Relaxed structures from a DFT study of Sc on B's site in BN (P63/mmc)

They can include metastable forms and reference structures, such as a clean host or a free molecule. Learned potentials proposed many of the starting structures, and made any amorphous part.

A periodic cell (B47N48Sc, charge -2, net moment 2 μB), relaxed in HSE06:
96
Lattice="3.7508 -6.4965 6.5286 -7.5016 0 6.5286 -5.001 -8.662 0" pbc="T T T"
B -3.769 -5.018 1.61
N -2.504 -5.776 1.657
B -1.264 -5.054 1.652
N -3.751 -3.578 1.729
N -1.253 -3.605 1.677
B -2.51 -2.882 1.733
B -0.005 -2.871 1.686
B -3.705 -9.388 1.835
B -2.476 -7.247 1.771
N -2.529 -1.46 1.782
N 0 -1.435 1.769
B -1.292 -0.714 1.843
N -6.367 -7.989 1.892
N -3.635 -8.001 1.922
B -3.757 -12.256 4.843
N -2.507 -11.525 4.816
N 1.235 -5.027 4.842
N -5.006 -11.528 4.89
B -7.505 -10.085 4.922
B -5 -10.086 4.91
B -2.499 -10.093 4.876
N -8.751 -9.368 4.906
N -6.25 -9.367 4.93
N -3.748 -9.367 4.917
N -1.245 -9.368 4.884
B -8.746 -7.916 4.878
B -6.242 -7.922 4.898
B -3.745 -7.924 4.901
B -1.238 -7.925 4.904
N -7.489 -7.202 4.902
N -4.992 -7.204 4.931
N -2.492 -7.203 4.924
N 0.008 -7.202 4.891
B -7.491 -5.764 4.878
B -4.993 -5.767 4.901
B -2.496 -5.762 4.911
B 0.006 -5.751 4.877
N -6.24 -5.045 4.893
N -3.745 -5.04 4.912
N -1.252 -5.034 4.9
B -6.245 -3.605 4.866
B -3.749 -3.597 4.905
B -1.251 -3.592 4.906
N -4.996 -2.882 4.881
N -2.5 -2.87 4.924
B -5.007 -1.434 4.858
Sc -1.236 -13.894 7.048
N -1.26 -12.111 7.941
B -2.5 -11.507 8.126
N -6.241 -7.939 8.147
N -5.013 -5.768 8.143
N -3.748 -3.618 8.141
N -6.257 -12.27 8.159
N -3.758 -12.268 8.174
B -7.5 -11.553 8.152
B -4.996 -11.553 8.163
N -7.491 -10.111 8.156
N -5.005 -10.102 8.156
N -2.526 -10.061 8.232
B -8.739 -9.39 8.217
B -6.248 -9.384 8.15
B -3.764 -9.362 8.192
B -1.26 -9.368 8.232
N -8.707 -7.947 8.232
N -3.764 -7.923 8.168
N -1.268 -7.929 8.215
B -7.486 -7.218 8.174
B -5.005 -7.207 8.154
B -2.512 -7.211 8.185
N -7.504 -5.772 8.167
N -2.521 -5.773 8.157
N -0.05 -5.774 8.249
B -3.761 -5.055 8.152
B -1.275 -5.052 8.191
B -6.262 -5.046 8.163
N -6.255 -3.606 8.172
B -4.993 -2.9 8.187
B -3.78 -13.737 8.293
N -9.971 -10.14 8.257
B -0.017 -7.215 8.26
N -8.747 -13.677 11.256
B -8.747 -12.255 11.296
N -7.486 -11.528 11.329
B -3.744 -7.943 11.314
N -4.993 -7.231 11.321
N -2.497 -7.233 11.325
N -6.226 -13.69 11.365
B -6.236 -12.261 11.351
N -4.987 -11.537 11.379
B -7.493 -10.096 11.38
B -4.993 -10.098 11.373
N -6.243 -9.376 11.377
N -3.742 -9.388 11.358
B -6.234 -7.93 11.371
B -7.497 -14.427 11.492
B -4.993 -5.764 11.482

A periodic cell (B47N48Sc, charge +1, net moment 1 μB), relaxed in HSE06:
96
Lattice="3.7508 -6.4965 6.5286 -7.5016 0 6.5286 -5.001 -8.662 0" pbc="T T T"
B -1.252 -0.776 1.431
B -3.709 -9.423 1.516
N -6.379 -8.004 1.538
N -3.75 -3.587 1.528
B -2.502 -2.895 1.535
N -2.509 -1.454 1.488
N 0.006 -1.463 1.486
N -3.661 -8.021 1.604
B -2.476 -7.245 1.553
N -2.516 -5.785 1.6
N -5.031 -5.658 1.629
B -1.26 -5.064 1.608
B -3.763 -5.027 1.551
N -1.255 -3.618 1.575
B 0 -2.907 1.558
Sc -4.959 -7.213 2.8
B -3.749 -12.272 4.883
N -5.002 -11.548 4.905
N -2.5 -11.549 4.881
B -7.51 -10.108 4.918
B -2.493 -10.112 4.921
N -8.751 -9.383 4.887
N -1.251 -9.384 4.893
B -8.761 -7.942 4.911
B -1.243 -7.945 4.917
N -0.001 -7.219 4.873
B 0.001 -5.775 4.881
N -1.252 -5.052 4.912
N 1.249 -5.052 4.871
B -6.254 -3.6 4.923
B -3.753 -3.601 4.934
B -1.252 -3.608 4.904
N -5.001 -2.888 4.902
N -2.502 -2.886 4.902
B -5.004 -1.442 4.875
B -5.001 -10.115 4.974
N -6.251 -9.381 4.982
N -3.751 -9.383 5.002
N -7.499 -7.218 4.983
N -2.502 -7.218 5.005
B -7.511 -5.768 4.976
B -2.494 -5.769 4.988
N -6.252 -5.052 5.009
N -3.752 -5.052 5.014
B -6.278 -7.953 5.107
B -3.724 -7.957 5.121
N -5 -7.217 5.108
B -5.003 -5.742 5.124
B -3.812 -13.681 7.984
N -3.767 -12.25 8.039
N -0.03 -5.765 8.049
N -6.258 -12.266 8.141
B -5.017 -11.533 8.11
B -2.516 -11.491 8.066
N -9.977 -10.146 8.065
N -7.496 -10.109 8.149
N -5.006 -10.094 8.148
N -2.521 -10.06 8.076
B -8.741 -9.395 8.102
B -3.765 -9.357 8.133
B -1.254 -9.367 8.082
N -8.723 -7.95 8.08
N -1.251 -7.926 8.106
B -7.492 -7.222 8.144
B -0.008 -7.213 8.056
B -1.274 -5.041 8.13
N -6.253 -3.62 8.142
B -4.992 -2.912 8.126
B -7.506 -11.549 8.159
B -6.254 -9.381 8.166
N -6.245 -7.938 8.168
N -3.756 -7.921 8.164
B -5.004 -7.21 8.192
B -2.502 -7.209 8.155
N -7.509 -5.779 8.16
N -5.009 -5.772 8.188
N -2.51 -5.772 8.171
B -6.261 -5.057 8.175
B -3.756 -5.056 8.188
N -3.747 -3.622 8.166
B -7.505 -14.436 11.391
N -8.752 -13.715 11.375
N -6.25 -13.715 11.403
B -8.75 -12.275 11.395
B -6.254 -12.272 11.406
N -7.501 -11.55 11.391
N -5 -11.55 11.428
B -7.5 -10.108 11.393
B -5.002 -10.104 11.4
N -6.251 -9.384 11.38
N -3.75 -9.384 11.4
B -6.25 -7.942 11.381
B -3.75 -7.939 11.383
N -5.001 -7.218 11.381
N -2.5 -7.219 11.384
B -4.998 -5.774 11.381

A periodic cell (B47N48Sc, charge +2, net moment 2 μB), relaxed in HSE06:
96
Lattice="3.7508 -6.4965 6.5286 -7.5016 0 6.5286 -5.001 -8.662 0" pbc="T T T"
B -3.736 -9.437 1.509
B -2.449 -7.207 1.516
N -2.492 -5.772 1.495
B -3.726 -5.025 1.472
N -3.748 -3.598 1.492
N -1.249 -3.611 1.543
B -2.494 -2.892 1.508
B 0.005 -2.905 1.545
N -2.509 -1.454 1.487
N 0 -1.456 1.485
B -1.262 -0.76 1.467
N -6.346 -7.987 1.623
N -5.009 -5.671 1.618
B -1.235 -5.05 1.552
N -3.654 -7.999 1.687
Sc -5.045 -7.19 2.923
B -3.749 -12.273 4.883
N -5.002 -11.548 4.912
N -2.499 -11.548 4.88
B -7.51 -10.11 4.933
B -2.491 -10.112 4.918
N -8.75 -9.383 4.897
N -1.25 -9.384 4.884
B -8.761 -7.945 4.915
B -1.24 -7.945 4.911
N -0.001 -7.219 4.864
B 0.002 -5.776 4.877
N -1.252 -5.052 4.909
N 1.249 -5.052 4.866
B -6.252 -3.598 4.908
B -3.752 -3.599 4.929
B -1.252 -3.608 4.907
N -5 -2.888 4.891
N -2.502 -2.886 4.903
B -5.004 -1.442 4.869
B -5.001 -10.118 4.994
N -6.251 -9.382 5.016
N -3.751 -9.382 5.006
N -7.497 -7.219 4.997
N -2.502 -7.218 5.001
B -7.512 -5.768 4.976
B -2.49 -5.769 4.989
N -6.248 -5.055 4.996
N -3.752 -5.054 5.011
B -3.72 -7.958 5.147
B -6.282 -7.959 5.158
N -5.001 -7.218 5.162
B -5.001 -5.738 5.158
B -3.806 -13.702 8.014
N -3.769 -12.262 8.031
B -2.54 -11.511 8.018
N -6.262 -12.27 8.143
B -5.024 -11.539 8.109
N -9.993 -10.126 8.086
N -2.515 -10.084 8.065
B -8.743 -9.391 8.118
B -3.768 -9.37 8.14
B -1.254 -9.374 8.062
N -8.732 -7.941 8.093
N -1.252 -7.94 8.098
B -0.01 -7.221 8.056
N -7.499 -5.777 8.146
N -0.027 -5.775 8.053
B -1.273 -5.047 8.125
N -6.249 -3.614 8.139
B -4.995 -2.908 8.141
B -7.509 -11.55 8.166
N -7.506 -10.106 8.159
N -5.009 -10.1 8.154
B -6.257 -9.382 8.177
N -6.246 -7.94 8.18
N -3.754 -7.933 8.172
B -7.484 -7.215 8.152
B -5.001 -7.213 8.202
B -2.504 -7.215 8.155
N -5.005 -5.774 8.194
N -2.509 -5.777 8.169
B -6.251 -5.054 8.175
B -3.754 -5.056 8.193
N -3.75 -3.617 8.177
B -7.504 -14.437 11.373
N -8.75 -13.715 11.366
N -6.249 -13.717 11.402
B -8.749 -12.275 11.379
B -6.252 -12.272 11.394
N -7.499 -11.551 11.383
N -4.998 -11.55 11.415
B -7.497 -10.108 11.381
B -5 -10.104 11.384
N -6.249 -9.385 11.367
N -3.748 -9.385 11.384
B -6.249 -7.941 11.371
B -3.751 -7.939 11.37
N -5 -7.218 11.372
N -2.499 -7.219 11.379
B -4.999 -5.774 11.372

A periodic cell (B47N48Sc, charge +1, net moment 1 μB), relaxed in DD-RSH-CAM:
96
Lattice="3.7508 -6.4965 6.5286 -7.5016 0 6.5286 -5.001 -8.662 0" pbc="T T T"
B -3.707 -9.401 1.549
B -2.443 -7.244 1.534
N -2.485 -5.776 1.514
B -3.697 -5.014 1.472
N -3.746 -3.594 1.512
B -2.493 -2.883 1.534
N -2.524 -1.462 1.509
B -1.285 -0.732 1.517
N -6.373 -7.984 1.569
N -3.627 -7.99 1.611
N -5.009 -5.618 1.614
B -1.235 -5.046 1.565
N -1.244 -3.604 1.572
B 0.005 -2.875 1.597
N 0.002 -1.429 1.585
Sc -5.014 -7.342 2.787
B -3.75 -12.272 4.894
N -5.003 -11.546 4.918
N -2.499 -11.548 4.898
B -7.512 -10.108 4.933
B -2.49 -10.11 4.925
N -8.753 -9.382 4.906
N -1.248 -9.383 4.902
B -8.762 -7.942 4.927
B -1.239 -7.942 4.922
N 0 -7.216 4.879
B 0.002 -5.773 4.887
N -1.253 -5.051 4.91
N 1.249 -5.05 4.875
B -6.254 -3.597 4.916
B -3.753 -3.598 4.927
B -1.252 -3.607 4.911
N -5.001 -2.886 4.897
N -2.503 -2.885 4.908
B -5.006 -1.439 4.887
B -5.001 -10.113 4.983
N -6.252 -9.381 5
N -3.749 -9.382 4.999
N -7.501 -7.218 4.998
N -2.499 -7.218 5.001
B -7.509 -5.769 4.972
B -2.493 -5.77 4.977
N -6.248 -5.052 4.977
N -3.753 -5.052 4.982
B -6.281 -7.954 5.109
B -3.721 -7.955 5.105
N -5 -7.22 5.079
B -5.001 -5.744 5.089
B -3.811 -13.74 8.037
N -3.773 -12.273 8.043
B -2.567 -11.504 8.013
N -6.262 -12.275 8.133
B -5.022 -11.549 8.107
N -9.973 -10.134 8.077
N -7.492 -10.114 8.147
N -5.009 -10.107 8.144
N -2.525 -10.082 8.072
B -8.733 -9.395 8.104
B -3.776 -9.369 8.136
B -1.259 -9.374 8.07
N -8.701 -7.948 8.078
N -1.267 -7.944 8.101
B -7.477 -7.216 8.129
B -2.513 -7.217 8.144
B -0.018 -7.225 8.062
N -7.495 -5.771 8.137
N -0.055 -5.783 8.052
B -1.283 -5.056 8.113
N -6.252 -3.606 8.146
B -4.991 -2.901 8.13
B -7.505 -11.555 8.152
B -6.253 -9.385 8.159
N -6.239 -7.941 8.157
N -3.761 -7.935 8.159
B -5.003 -7.212 8.179
N -5.009 -5.773 8.17
N -2.521 -5.78 8.151
B -3.761 -5.056 8.172
B -6.253 -5.045 8.162
N -3.749 -3.619 8.158
B -7.505 -14.434 11.402
N -8.752 -13.712 11.384
N -6.25 -13.714 11.415
B -8.749 -12.274 11.397
B -6.251 -12.272 11.413
N -7.499 -11.549 11.405
N -4.997 -11.549 11.428
B -7.496 -10.106 11.401
B -5 -10.103 11.406
N -6.249 -9.383 11.389
N -3.749 -9.382 11.405
B -6.248 -7.938 11.392
B -3.752 -7.935 11.394
N -5.001 -7.216 11.387
N -2.501 -7.216 11.396
B -4.999 -5.772 11.397

A periodic cell (B47N48Sc), relaxed in DD-RSH-CAM:
96
Lattice="3.7508 -6.4965 6.5286 -7.5016 0 6.5286 -5.001 -8.662 0" pbc="T T T"
B -3.7 -9.418 1.733
N -6.386 -8.01 1.691
N -3.607 -8.023 1.734
B -2.445 -7.245 1.737
N -2.498 -5.778 1.689
N -5.008 -5.623 1.695
B -1.252 -5.055 1.66
B -3.752 -5.009 1.73
N -3.746 -3.575 1.732
N -1.248 -3.611 1.665
B -2.503 -2.886 1.71
B 0.001 -2.885 1.656
N -2.528 -1.465 1.728
N 0.004 -1.445 1.683
B -1.289 -0.742 1.724
B -3.758 -12.267 4.826
N -2.501 -11.549 4.811
N 1.249 -5.053 4.811
N -5 -11.55 4.877
B -7.497 -10.107 4.901
B -5.001 -10.103 4.888
B -2.504 -10.096 4.86
N -8.751 -9.384 4.886
N -6.25 -9.384 4.902
N -3.75 -9.384 4.889
N -1.25 -9.383 4.877
B -8.742 -7.944 4.863
B -6.246 -7.939 4.891
B -3.754 -7.937 4.891
B -1.255 -7.938 4.89
N -7.501 -7.218 4.887
N -5.001 -7.218 4.915
N -2.5 -7.218 4.903
N 0 -7.218 4.877
B -7.498 -5.776 4.882
B -5 -5.779 4.898
B -2.503 -5.776 4.903
B -0.009 -5.777 4.863
N -6.252 -5.053 4.899
N -3.75 -5.053 4.912
N -1.25 -5.053 4.896
B -6.25 -3.613 4.889
B -3.749 -3.612 4.908
B -1.251 -3.61 4.896
N -5 -2.888 4.9
N -2.499 -2.888 4.913
B -4.993 -1.45 4.87
Sc -1.226 -13.727 7.153
B -5.001 -7.211 8.143
N -5.007 -5.771 8.146
B -3.758 -5.058 8.139
B -3.8 -13.732 8.239
N -6.254 -12.272 8.16
N -3.757 -12.267 8.198
B -7.495 -11.555 8.154
B -4.999 -11.549 8.17
B -2.509 -11.497 8.243
N -9.963 -10.149 8.237
N -7.484 -10.116 8.166
N -5.001 -10.104 8.163
N -2.524 -10.059 8.239
B -8.727 -9.398 8.215
B -6.242 -9.386 8.156
B -3.764 -9.362 8.184
B -1.258 -9.368 8.235
N -8.695 -7.953 8.24
N -6.235 -7.942 8.156
N -3.76 -7.925 8.158
N -1.267 -7.931 8.2
B -7.474 -7.22 8.184
B -2.511 -7.214 8.167
B -0.018 -7.22 8.231
N -7.497 -5.775 8.167
N -2.518 -5.774 8.16
N -0.052 -5.778 8.233
B -6.256 -5.05 8.15
B -1.275 -5.052 8.18
N -6.249 -3.613 8.163
N -3.742 -3.623 8.157
B -4.987 -2.909 8.179
B -7.478 -14.451 11.273
N -8.752 -13.715 11.325
N -6.251 -13.715 11.342
B -8.753 -12.244 11.274
N -7.502 -11.548 11.337
N -5.002 -7.218 11.338
N -2.5 -7.219 11.344
B -5.026 -5.788 11.274
B -6.245 -12.267 11.351
N -5.002 -11.549 11.396
B -7.503 -10.097 11.385
B -5.002 -10.106 11.4
N -6.252 -9.383 11.399
N -3.752 -9.383 11.4
B -6.259 -7.943 11.385
B -3.751 -7.948 11.354

A periodic cell (B47N48Sc, charge -1, net moment 1 μB), relaxed in DD-RSH-CAM:
96
Lattice="3.7508 -6.4965 6.5286 -7.5016 0 6.5286 -5.001 -8.662 0" pbc="T T T"
B -1.296 -0.724 1.407
N -2.527 -1.463 1.496
N -0.003 -1.437 1.536
B -3.702 -9.409 1.56
B -2.458 -7.246 1.615
N -2.5 -5.776 1.635
B -1.258 -5.054 1.622
B -3.761 -5.015 1.608
N -3.747 -3.577 1.561
N -1.25 -3.607 1.594
B -2.506 -2.882 1.554
B -0.004 -2.875 1.59
N -3.613 -8.024 1.667
N -5.013 -5.623 1.661
Sc -5.148 -7.309 2.655
B -6.263 -7.948 4.772
B -3.748 -12.274 4.901
N -4.998 -11.555 4.93
N -2.501 -11.547 4.897
B -7.496 -10.109 4.94
B -2.5 -10.106 4.92
N -8.751 -9.382 4.909
N -1.25 -9.381 4.905
B -8.755 -7.931 4.933
B -1.241 -7.939 4.924
N 0.005 -7.217 4.883
B 0.006 -5.773 4.891
N -1.244 -5.053 4.921
N 1.253 -5.053 4.87
B -6.25 -3.609 4.923
B -3.747 -3.605 4.95
B -1.248 -3.61 4.927
N -4.999 -2.887 4.919
N -2.499 -2.893 4.939
B -4.996 -1.439 4.9
B -5.012 -10.113 4.964
N -6.252 -9.408 4.968
N -3.751 -9.381 4.962
B -3.73 -7.94 5.032
N -7.523 -7.205 4.961
N -4.978 -7.205 4.996
N -2.488 -7.215 4.994
B -7.515 -5.78 4.964
B -4.991 -5.758 5.036
B -2.489 -5.77 4.975
N -6.25 -5.054 4.969
N -3.74 -5.048 5.004
N -2.624 -14.497 7.793
B -3.789 -13.744 7.943
N -0.051 -5.775 8.037
N -6.253 -12.273 8.146
N -3.755 -12.274 8.075
B -4.995 -11.555 8.131
B -2.504 -11.498 8.091
N -9.965 -10.149 8.083
N -2.526 -10.057 8.082
B -8.731 -9.396 8.117
B -3.764 -9.362 8.13
B -1.258 -9.367 8.097
N -8.7 -7.951 8.112
N -1.265 -7.929 8.113
B -7.478 -7.22 8.14
B -2.509 -7.213 8.149
B -0.015 -7.217 8.056
B -1.273 -5.054 8.125
B -4.989 -2.908 8.132
B -7.496 -11.556 8.159
N -7.486 -10.116 8.155
N -5.001 -10.106 8.154
B -6.244 -9.386 8.156
N -6.237 -7.941 8.167
N -3.761 -7.924 8.157
B -5.004 -7.21 8.173
N -7.5 -5.773 8.161
N -5.009 -5.77 8.175
N -2.518 -5.774 8.165
B -3.758 -5.057 8.177
B -6.259 -5.048 8.169
N -6.253 -3.61 8.152
N -3.744 -3.623 8.164
B -7.506 -14.433 11.428
N -8.752 -13.712 11.395
N -6.259 -13.71 11.445
B -8.753 -12.273 11.425
B -6.256 -12.27 11.443
N -7.504 -11.545 11.421
B -7.501 -10.105 11.419
B -5.001 -10.104 11.426
N -6.251 -9.382 11.403
N -3.748 -9.384 11.418
B -6.246 -7.939 11.398
B -3.747 -7.938 11.406
N -4.998 -7.219 11.385
N -2.499 -7.217 11.411
B -4.996 -5.773 11.417
N -5.007 -11.543 11.457

A periodic cell (B47N48Sc, charge -2, net moment 2 μB), relaxed in DD-RSH-CAM:
96
Lattice="3.7508 -6.4965 6.5286 -7.5016 0 6.5286 -5.001 -8.662 0" pbc="T T T"
B -3.769 -5.014 1.617
N -2.504 -5.778 1.662
B -1.265 -5.054 1.657
N -3.751 -3.575 1.725
N -1.252 -3.605 1.682
B -2.51 -2.881 1.732
B -0.004 -2.869 1.691
B -3.701 -9.39 1.835
B -2.474 -7.251 1.772
N -2.53 -1.462 1.78
N 0 -1.433 1.77
B -1.297 -0.716 1.844
N -6.372 -7.993 1.898
N -3.629 -8.006 1.918
B -3.758 -12.257 4.842
N -2.508 -11.525 4.817
N 1.233 -5.026 4.843
N -5.007 -11.527 4.885
B -7.505 -10.085 4.914
B -5.001 -10.085 4.902
B -2.498 -10.093 4.872
N -8.751 -9.368 4.899
N -6.25 -9.367 4.923
N -3.747 -9.368 4.91
N -1.245 -9.367 4.877
B -8.746 -7.915 4.874
B -6.241 -7.922 4.891
B -3.745 -7.925 4.894
B -1.238 -7.924 4.896
N -7.488 -7.203 4.896
N -4.991 -7.204 4.926
N -2.492 -7.203 4.917
N 0.008 -7.201 4.885
B -7.49 -5.764 4.873
B -4.993 -5.768 4.896
B -2.497 -5.762 4.904
B 0.006 -5.75 4.873
N -6.239 -5.046 4.888
N -3.745 -5.04 4.908
N -1.254 -5.034 4.894
B -6.245 -3.605 4.86
B -3.749 -3.597 4.898
B -1.251 -3.592 4.9
N -4.996 -2.883 4.874
N -2.5 -2.871 4.917
B -5.008 -1.434 4.851
Sc -1.239 -13.89 7.064
N -1.259 -12.107 7.96
B -2.499 -11.504 8.133
N -5.013 -5.767 8.148
N -3.748 -3.618 8.149
N -6.257 -12.269 8.164
N -3.758 -12.269 8.18
B -7.5 -11.554 8.159
B -4.995 -11.553 8.167
N -7.49 -10.112 8.161
N -5.006 -10.102 8.159
N -2.527 -10.06 8.227
B -8.736 -9.391 8.219
B -6.247 -9.383 8.154
B -3.764 -9.361 8.192
B -1.262 -9.366 8.229
N -8.705 -7.947 8.232
N -6.241 -7.939 8.151
N -3.764 -7.923 8.169
N -1.269 -7.927 8.214
B -7.484 -7.218 8.177
B -5.005 -7.206 8.159
B -2.514 -7.21 8.187
N -7.504 -5.772 8.171
N -2.522 -5.772 8.162
B -3.761 -5.055 8.158
B -1.276 -5.053 8.194
B -6.261 -5.046 8.169
N -6.255 -3.607 8.18
B -4.992 -2.901 8.193
B -3.783 -13.74 8.297
N -9.969 -10.142 8.26
B -0.018 -7.215 8.259
N -0.052 -5.774 8.25
N -8.747 -13.671 11.275
B -8.747 -12.252 11.297
N -7.486 -11.528 11.33
B -3.744 -7.942 11.309
N -4.994 -7.233 11.316
N -2.497 -7.234 11.321
N -6.224 -13.69 11.366
B -6.235 -12.263 11.35
N -4.986 -11.537 11.374
B -7.493 -10.095 11.374
B -4.992 -10.099 11.367
N -6.243 -9.377 11.37
N -3.742 -9.388 11.352
B -6.234 -7.931 11.364
B -7.496 -14.427 11.511
B -4.994 -5.765 11.503

A periodic cell (B47N48Sc, charge +1, net moment 1 μB), relaxed in DD-RSH-CAM:
96
Lattice="3.7508 -6.4965 6.5286 -7.5016 0 6.5286 -5.001 -8.662 0" pbc="T T T"
B -1.259 -0.793 1.44
B -3.7 -9.423 1.517
N -3.751 -3.583 1.53
B -2.503 -2.898 1.538
N -2.515 -1.458 1.498
N 0.007 -1.459 1.494
N -6.399 -8.018 1.567
N -3.65 -8.024 1.599
B -2.468 -7.248 1.552
N -2.515 -5.786 1.6
N -5.027 -5.65 1.621
B -1.261 -5.064 1.605
B -3.762 -5.021 1.552
N -1.254 -3.618 1.575
B 0 -2.906 1.558
Sc -4.922 -7.189 2.788
B -3.75 -12.272 4.891
N -5.003 -11.546 4.912
N -2.501 -11.55 4.888
B -7.512 -10.108 4.925
B -2.492 -10.113 4.925
N -8.753 -9.383 4.895
N -1.25 -9.385 4.898
B -8.763 -7.943 4.918
B -1.241 -7.947 4.92
N -0.001 -7.219 4.881
B 0 -5.776 4.889
N -1.253 -5.052 4.918
N 1.248 -5.052 4.881
B -6.254 -3.599 4.927
B -3.754 -3.599 4.937
B -1.252 -3.608 4.912
N -5.002 -2.887 4.908
N -2.502 -2.885 4.909
B -5.007 -1.441 4.885
B -5.001 -10.114 4.976
N -6.252 -9.38 4.978
N -3.75 -9.384 4.997
N -7.499 -7.219 4.977
N -2.501 -7.219 4.999
B -7.51 -5.769 4.976
B -2.494 -5.77 4.985
N -6.251 -5.051 5.003
N -3.752 -5.051 5.007
B -6.278 -7.954 5.093
B -3.722 -7.958 5.107
N -4.999 -7.217 5.08
B -5.003 -5.741 5.11
B -3.827 -13.68 7.99
N -3.763 -12.252 8.043
N -6.256 -12.265 8.136
B -5.014 -11.534 8.106
B -2.51 -11.488 8.064
N -9.971 -10.148 8.065
N -7.492 -10.112 8.143
N -5.006 -10.096 8.138
N -2.522 -10.057 8.071
B -8.735 -9.397 8.099
B -3.766 -9.357 8.123
B -1.256 -9.365 8.079
N -8.717 -7.953 8.081
N -1.258 -7.924 8.104
B -7.49 -7.221 8.137
B -2.509 -7.206 8.146
B -0.016 -7.216 8.058
N -0.036 -5.767 8.055
B -1.278 -5.04 8.126
N -6.254 -3.619 8.134
B -4.992 -2.912 8.12
B -7.504 -11.55 8.152
B -6.251 -9.381 8.156
N -6.245 -7.938 8.156
N -3.759 -7.921 8.151
B -5.006 -7.208 8.177
N -7.507 -5.778 8.153
N -5.01 -5.771 8.175
N -2.512 -5.769 8.161
B -6.261 -5.055 8.165
B -3.758 -5.054 8.176
N -3.746 -3.621 8.158
B -7.506 -14.436 11.399
N -8.754 -13.716 11.383
N -6.251 -13.716 11.41
B -8.751 -12.275 11.402
B -6.254 -12.273 11.413
N -7.501 -11.551 11.399
N -4.999 -11.551 11.432
B -7.499 -10.11 11.401
B -5.002 -10.106 11.408
N -6.251 -9.385 11.39
N -3.751 -9.384 11.408
B -6.251 -7.943 11.39
B -3.752 -7.939 11.393
N -5.002 -7.218 11.391
N -2.502 -7.218 11.393
B -5 -5.774 11.388

A periodic cell (B47N48Sc, charge +2, net moment 2 μB), relaxed in DD-RSH-CAM:
96
Lattice="3.7508 -6.4965 6.5286 -7.5016 0 6.5286 -5.001 -8.662 0" pbc="T T T"
B -3.73 -9.445 1.5
B -2.437 -7.206 1.509
N -2.494 -5.773 1.493
B -3.729 -5.022 1.47
B -1.237 -5.049 1.545
N -3.748 -3.597 1.497
N -1.249 -3.611 1.537
B -2.496 -2.893 1.509
B 0.004 -2.903 1.535
N -2.512 -1.455 1.491
N 0.001 -1.453 1.478
B -1.266 -0.767 1.457
N -6.356 -7.992 1.617
N -5.009 -5.677 1.606
N -3.642 -8.003 1.68
Sc -5.042 -7.177 2.932
B -3.749 -12.273 4.889
N -5.002 -11.548 4.918
N -2.499 -11.549 4.886
B -7.511 -10.11 4.938
B -2.49 -10.113 4.923
N -8.751 -9.383 4.903
N -1.25 -9.384 4.891
B -8.762 -7.945 4.92
B -1.239 -7.946 4.917
N -0.001 -7.219 4.872
B 0.002 -5.776 4.884
N -1.252 -5.053 4.916
N 1.25 -5.053 4.873
B -6.253 -3.597 4.915
B -3.752 -3.598 4.937
B -1.252 -3.608 4.916
N -5 -2.887 4.899
N -2.502 -2.886 4.91
B -5.005 -1.442 4.878
B -5.001 -10.118 4.998
N -6.251 -9.382 5.014
N -3.751 -9.382 5.005
N -7.497 -7.219 4.997
N -2.503 -7.219 5.001
B -7.512 -5.768 4.982
B -2.49 -5.769 4.996
N -6.248 -5.055 4.997
N -3.752 -5.054 5.013
B -6.283 -7.959 5.159
B -3.719 -7.959 5.15
N -5.001 -7.218 5.154
B -5 -5.737 5.161
B -3.814 -13.7 8.008
N -3.766 -12.263 8.032
B -2.536 -11.508 8.016
N -6.26 -12.27 8.137
B -5.021 -11.54 8.104
N -9.988 -10.128 8.084
N -5.007 -10.102 8.144
N -2.516 -10.084 8.065
B -8.737 -9.394 8.115
B -3.767 -9.369 8.132
B -1.256 -9.373 8.063
N -8.726 -7.943 8.091
N -1.258 -7.937 8.1
B -7.482 -7.213 8.143
B -2.509 -7.213 8.148
B -0.015 -7.221 8.057
N -7.499 -5.774 8.134
N -0.03 -5.774 8.057
B -1.276 -5.047 8.122
N -6.252 -3.613 8.127
B -4.995 -2.909 8.132
B -7.507 -11.552 8.159
N -7.5 -10.108 8.154
B -6.253 -9.382 8.167
N -6.247 -7.939 8.168
N -3.757 -7.933 8.159
B -5.002 -7.212 8.186
N -5.006 -5.773 8.178
N -2.512 -5.775 8.16
B -6.251 -5.053 8.161
B -3.757 -5.054 8.182
N -3.751 -3.615 8.167
B -7.505 -14.437 11.378
N -8.751 -13.715 11.371
N -6.249 -13.716 11.409
B -8.749 -12.275 11.385
B -6.252 -12.272 11.403
N -7.499 -11.551 11.392
N -4.997 -11.551 11.423
B -7.497 -10.108 11.39
B -5 -10.104 11.394
N -6.249 -9.385 11.378
N -3.748 -9.385 11.392
B -6.249 -7.942 11.379
B -3.751 -7.939 11.378
N -5 -7.219 11.38
N -2.499 -7.218 11.389
B -4.999 -5.775 11.376
